Computed properties of CaTi2S5 (C2)

CaTi2S5 was derived from BaTi2O5 (C2) by replacing Ba by Ca, then replacing O by S.

The DFT code relaxed the cell in r2SCAN, with the DFT code's soft PAW datasets, plane waves to 500 eV, Gaussian smearing of 0.1 eV. A copy was also relaxed with the hybrid HSE06.

Computing times, on virtual CPUs of a shared Intel Xeon server
Method | k-points | One run
r2SCAN | 6×6×3 | 4.7 min on 4 CPUs
r2SCAN+rVV10 | 6×6×3 | 3.7 min on 8 CPUs
HSE06 | 6×6×3 | 2.2 min on 16 CPUs
r2SCAN0 | 3×3×2 | 3.3 min on 4 CPUs
One run is the wall time to compute the 24-atom cell from scratch, at fixed geometry with those k-points, plus any analysis of its bands, orbitals and charges, which differs between methods. Semilocal runs correct the energies, forces and stresses of r2SCAN0 for a coarse k-mesh, and a single run's time leaves them out.

A machine-learned potential finds that this structure, once disturbed, distorts and gains at least 21 meV per atom. The formation energy's elemental references include the S8 molecule.

data_CaTi2S5
_symmetry_space_group_name_H-M 'C2'
_symmetry_Int_Tables_number 5
_cell_length_a 20.157
_cell_length_b 4.809
_cell_length_c 10.901
_cell_angle_alpha 90
_cell_angle_beta 101.03
_cell_angle_gamma 90
loop_
_atom_site_label
_atom_site_fract_x
_atom_site_fract_y
_atom_site_fract_z
S1 0 0.5293 0.5
S2 0.0504 0.0028 0.7165
S3 0.0374 0.5223 0.1645
S4 0.3826 0.0247 0.0667
S5 0.3338 0.0053 0.3336
S6 0.1604 0.0061 0.1539
S7 0.3055 0.0084 0.6115
S8 0.2651 0.5154 0.1118
Ti1 0.0511 0.456 0.7102
Ti2 0.1529 0.4805 0.1802
Ti3 0.2817 0.0215 0.1262
Ca1 0 0.0178 0
Ca2 0.1601 0.0058 0.5233

Band gap (eV): r2SCAN gives 0.26, HSE06 gives 0.86
Formation energy (eV/atom): r2SCAN gives −1.584, HSE06 gives −1.492
Volume per atom (Å³): r2SCAN gives 21.61, HSE06 gives 21.47
Harmonic-mean electron mass (m_e): HSE06 gives 1.191

r2SCAN0 typically makes a semiconductor's gap 0.7 eV too wide. The hybrid r2SCAN0 in a DFT program disagrees on the band gap, giving 1.72 eV. The tight-binding model GFN1-xTB disagrees on the volume per atom, giving 17.67 Å³.

At 0 K, the machine-learned potential MACE-MPA-0 finds it unstable, with imaginary vibration at the zone centre (down to 64i cm⁻¹).